Relaxed structures: In4PAsSb2

In In4PAsSb2, a fraction x of the In atoms was replaced by Al. Every composition used one cell of 8 atoms with 4 of these sites, and the atoms and the lattice relaxed.

In4PAsSb2 (Cm), relaxed in r2SCAN (our DFT code):
{"group": "Cm", "cell": {"a": 14.771, "b": 4.442, "c": 7.692, "beta": 100.01}, "sites": [["As", "2a", 0.0003, 0.5, 0.4997], ["In", "2a", 0.0537, 0.5, 0.178], ["In", "2a", 0.0542, 0, 0.6914], ["In", "2a", 0.3186, 0, 0.4403], ["In", "2a", 0.3248, 0.5, 0.9409], ["P", "2a", 0.0008, 0, 0.0006], ["Sb", "2a", 0.2483, 0.5, 0.2465], ["Sb", "2a", 0.2493, 0, 0.7527]]}

In4PAsSb2 (Cm), relaxed in TM (VASP):
{"group": "Cm", "cell": {"a": 14.69, "b": 4.41, "c": 7.642, "beta": 100.06}, "sites": [["As", "2a", 0.0004, 0.5, 0.5006], ["In", "2a", 0.0535, 0.5, 0.1795], ["In", "2a", 0.0539, 0, 0.6925], ["In", "2a", 0.3185, 0, 0.4393], ["In", "2a", 0.3256, 0.5, 0.9397], ["P", "2a", 0.0015, 0, 0.0022], ["Sb", "2a", 0.2478, 0.5, 0.2445], ["Sb", "2a", 0.2487, 0, 0.7517]]}

In4PAsSb2 (Cm), relaxed in r2SCAN+SOC (our DFT code):
{"group": "Cm", "cell": {"a": 14.77, "b": 4.44, "c": 7.689, "beta": 100.01}, "sites": [["As", "2a", 0.0003, 0.5, 0.4997], ["In", "2a", 0.0537, 0.5, 0.178], ["In", "2a", 0.0542, 0, 0.6914], ["In", "2a", 0.3187, 0, 0.4403], ["In", "2a", 0.3248, 0.5, 0.9409], ["P", "2a", 0.0008, 0, 0.0006], ["Sb", "2a", 0.2482, 0.5, 0.2465], ["Sb", "2a", 0.2493, 0, 0.7526]]}

In4PAsSb2 (Cm), relaxed in HSE06 (our DFT code):
{"group": "Cm", "cell": {"a": 14.755, "b": 4.436, "c": 7.685, "beta": 100.01}, "sites": [["As", "2a", 0.0002, 0.5, 0.4997], ["In", "2a", 0.0538, 0.5, 0.1779], ["In", "2a", 0.0544, 0, 0.6916], ["In", "2a", 0.3184, 0, 0.4402], ["In", "2a", 0.3247, 0.5, 0.9408], ["P", "2a", 0.0008, 0, 0.0006], ["Sb", "2a", 0.2483, 0.5, 0.2465], ["Sb", "2a", 0.2493, 0, 0.7527]]}

In4PAsSb2 (Cm), relaxed in LDA (CP2K):
{"group": "Cm", "cell": {"a": 14.581, "b": 4.386, "c": 7.597, "beta": 100.02}, "sites": [["As", "2a", 0.0005, 0.5, 0.4997], ["In", "2a", 0.0536, 0.5, 0.1778], ["In", "2a", 0.0542, 0, 0.6915], ["In", "2a", 0.3184, 0, 0.4403], ["In", "2a", 0.3249, 0.5, 0.9409], ["P", "2a", 0.0012, 0, 0.0008], ["Sb", "2a", 0.2481, 0.5, 0.2462], ["Sb", "2a", 0.2492, 0, 0.7529]]}

AlIn3PAsSb2 (Cm), relaxed in PBEsol (our DFT code):
{"group": "Cm", "cell": {"a": 14.515, "b": 4.328, "c": 7.517, "beta": 99.95}, "sites": [["Al", "2a", 0.0516, 0.5, 0.1776], ["As", "2a", 0.0016, 0.5, 0.4856], ["In", "2a", 0.055, 0, 0.692], ["In", "2a", 0.3178, 0, 0.4333], ["In", "2a", 0.3283, 0.5, 0.9492], ["P", "2a", 0.0066, 0, 0.0174], ["Sb", "2a", 0.2373, 0.5, 0.2418], ["Sb", "2a", 0.2518, 0, 0.7532]]}

AlIn3PAsSb2 (Cm), relaxed in HSE06 (our DFT code):
{"group": "Cm", "cell": {"a": 14.56, "b": 4.344, "c": 7.545, "beta": 99.94}, "sites": [["Al", "2a", 0.0523, 0.5, 0.1785], ["As", "2a", 0.0012, 0.5, 0.4854], ["In", "2a", 0.0555, 0, 0.6915], ["In", "2a", 0.3172, 0, 0.4333], ["In", "2a", 0.3277, 0.5, 0.9489], ["P", "2a", 0.0062, 0, 0.0171], ["Sb", "2a", 0.2377, 0.5, 0.2422], ["Sb", "2a", 0.2522, 0, 0.7533]]}

Al2In2PAsSb2 (Cm), relaxed in PBEsol (our DFT code):
{"group": "Cm", "cell": {"a": 14.244, "b": 4.263, "c": 7.41, "beta": 99.93}, "sites": [["Al", "2a", 0.0535, 0.5, 0.1797], ["Al", "2a", 0.318, 0, 0.4335], ["As", "2a", 0.4931, 0, 0.4811], ["In", "2a", 0.0535, 0, 0.6874], ["In", "2a", 0.3269, 0.5, 0.9509], ["P", "2a", 0.0086, 0, 0.0168], ["Sb", "2a", 0.2431, 0.5, 0.2596], ["Sb", "2a", 0.2534, 0, 0.7409]]}

Al2In2PAsSb2 (Cm), relaxed in TM (VASP):
{"group": "Cm", "cell": {"a": 14.219, "b": 4.248, "c": 7.394, "beta": 99.88}, "sites": [["Al", "2a", 0.0534, 0.5, 0.179], ["Al", "2a", 0.3181, 0, 0.434], ["As", "2a", 0.4926, 0, 0.4787], ["In", "2a", 0.053, 0, 0.6861], ["In", "2a", 0.3275, 0.5, 0.9527], ["P", "2a", 0.0095, 0, 0.0176], ["Sb", "2a", 0.2425, 0.5, 0.2606], ["Sb", "2a", 0.2534, 0, 0.7414]]}

Al2In2PAsSb2 (Cm), relaxed in r2SCAN+SOC (our DFT code):
{"group": "Cm", "cell": {"a": 14.291, "b": 4.278, "c": 7.44, "beta": 99.91}, "sites": [["Al", "2a", 0.0539, 0.5, 0.1809], ["Al", "2a", 0.3178, 0, 0.4334], ["As", "2a", 0.4925, 0, 0.4806], ["In", "2a", 0.0535, 0, 0.6872], ["In", "2a", 0.3267, 0.5, 0.9503], ["P", "2a", 0.0086, 0, 0.0175], ["Sb", "2a", 0.2434, 0.5, 0.2596], ["Sb", "2a", 0.2536, 0, 0.7404]]}

Al2In2PAsSb2 (Cm), relaxed in LDA (CP2K):
{"group": "Cm", "cell": {"a": 14.123, "b": 4.233, "c": 7.356, "beta": 99.94}, "sites": [["Al", "2a", 0.054, 0.5, 0.1803], ["Al", "2a", 0.3175, 0, 0.4334], ["As", "2a", 0.4928, 0, 0.4811], ["In", "2a", 0.0535, 0, 0.6876], ["In", "2a", 0.3266, 0.5, 0.9502], ["P", "2a", 0.0087, 0, 0.0172], ["Sb", "2a", 0.2435, 0.5, 0.2597], ["Sb", "2a", 0.2535, 0, 0.7405]]}

Al3InPAsSb2 (Cm), relaxed in r2SCAN (our DFT code):
{"group": "Cm", "cell": {"a": 14.109, "b": 4.209, "c": 7.293, "beta": 99.91}, "sites": [["Al", "2a", 0.0518, 0, 0.6888], ["Al", "2a", 0.0552, 0.5, 0.1802], ["Al", "2a", 0.3204, 0, 0.4398], ["As", "2a", 0.4981, 0, 0.4992], ["In", "2a", 0.3257, 0.5, 0.9425], ["P", "2a", 0.0098, 0, 0.0034], ["Sb", "2a", 0.2426, 0, 0.7361], ["Sb", "2a", 0.2464, 0.5, 0.26]]}

Al3InPAsSb2 (Cm), relaxed in PBEsol (our DFT code):
{"group": "Cm", "cell": {"a": 14.065, "b": 4.196, "c": 7.269, "beta": 99.93}, "sites": [["Al", "2a", 0.0515, 0, 0.6892], ["Al", "2a", 0.0547, 0.5, 0.1798], ["Al", "2a", 0.3207, 0, 0.4397], ["As", "2a", 0.4986, 0, 0.4993], ["In", "2a", 0.326, 0.5, 0.9425], ["P", "2a", 0.0098, 0, 0.0037], ["Sb", "2a", 0.2425, 0, 0.7363], ["Sb", "2a", 0.2461, 0.5, 0.2595]]}

Al3InPAsSb2 (Cm), relaxed in HSE06 (our DFT code):
{"group": "Cm", "cell": {"a": 14.097, "b": 4.206, "c": 7.287, "beta": 99.92}, "sites": [["Al", "2a", 0.0518, 0, 0.689], ["Al", "2a", 0.0552, 0.5, 0.1801], ["Al", "2a", 0.3202, 0, 0.4398], ["As", "2a", 0.4981, 0, 0.4992], ["In", "2a", 0.3258, 0.5, 0.9424], ["P", "2a", 0.0097, 0, 0.0034], ["Sb", "2a", 0.2428, 0, 0.7365], ["Sb", "2a", 0.2464, 0.5, 0.2596]]}

Al4PAsSb2 (Cm), relaxed in TM (VASP):
{"group": "Cm", "cell": {"a": 13.769, "b": 4.127, "c": 7.148, "beta": 99.97}, "sites": [["Al", "2a", 0.0521, 0.5, 0.1765], ["Al", "2a", 0.0529, 0, 0.6919], ["Al", "2a", 0.32, 0, 0.4406], ["Al", "2a", 0.3269, 0.5, 0.9416], ["As", "2a", 0.0008, 0.5, 0.4999], ["P", "2a", 0.0013, 0, 0.0008], ["Sb", "2a", 0.2473, 0.5, 0.2457], ["Sb", "2a", 0.2487, 0, 0.7529]]}

Al4PAsSb2 (Cm), relaxed in r2SCAN+SOC (our DFT code):
{"group": "Cm", "cell": {"a": 13.823, "b": 4.152, "c": 7.191, "beta": 99.99}, "sites": [["Al", "2a", 0.0527, 0.5, 0.1772], ["Al", "2a", 0.0535, 0, 0.6916], ["Al", "2a", 0.3197, 0, 0.4404], ["Al", "2a", 0.3259, 0.5, 0.9415], ["As", "2a", 0.0004, 0.5, 0.5], ["P", "2a", 0.0007, 0, 0.0003], ["Sb", "2a", 0.2479, 0.5, 0.2464], ["Sb", "2a", 0.2493, 0, 0.7526]]}

Al4PAsSb2 (Cm), relaxed in HSE06 (our DFT code):
{"group": "Cm", "cell": {"a": 13.813, "b": 4.149, "c": 7.186, "beta": 99.99}, "sites": [["Al", "2a", 0.0527, 0.5, 0.177], ["Al", "2a", 0.0535, 0, 0.6918], ["Al", "2a", 0.3195, 0, 0.4403], ["Al", "2a", 0.326, 0.5, 0.9414], ["As", "2a", 0.0004, 0.5, 0.5], ["P", "2a", 0.0008, 0, 0.0004], ["Sb", "2a", 0.2479, 0.5, 0.2462], ["Sb", "2a", 0.2493, 0, 0.7528]]}

Al4PAsSb2 (Cm), relaxed in LDA (CP2K):
{"group": "Cm", "cell": {"a": 13.67, "b": 4.11, "c": 7.118, "beta": 100.01}, "sites": [["Al", "2a", 0.0528, 0.5, 0.1771], ["Al", "2a", 0.0537, 0, 0.6918], ["Al", "2a", 0.3192, 0, 0.4403], ["Al", "2a", 0.3256, 0.5, 0.9413], ["As", "2a", 0.0004, 0.5, 0.5], ["P", "2a", 0.0009, 0, 0.0005], ["Sb", "2a", 0.248, 0.5, 0.2462], ["Sb", "2a", 0.2494, 0, 0.7528]]}
